Relaxed structures: Ag2Cu2PCl

In Ag2Cu2PCl, every Cl atom was replaced by F, Br or I. Each began in the structure of Ag2Cu2PCl, and the atoms and the lattice relaxed within its symmetry.

Ag2Cu2PBr (P4mm), held on the lattice of Ag2Cu2PCl, relaxed in LDA:
{"group": "P4mm", "cell": {"a": 4.037, "c": 5.8}, "sites": [["Ag", "1a", 0, 0, 0.7054], ["Ag", "1b", 0.5, 0.5, 0.3226], ["Br", "1a", 0, 0, 0.2775], ["Cu", "2c", 0, 0.5, 0.9636], ["P", "1b", 0.5, 0.5, 0.7703]]}
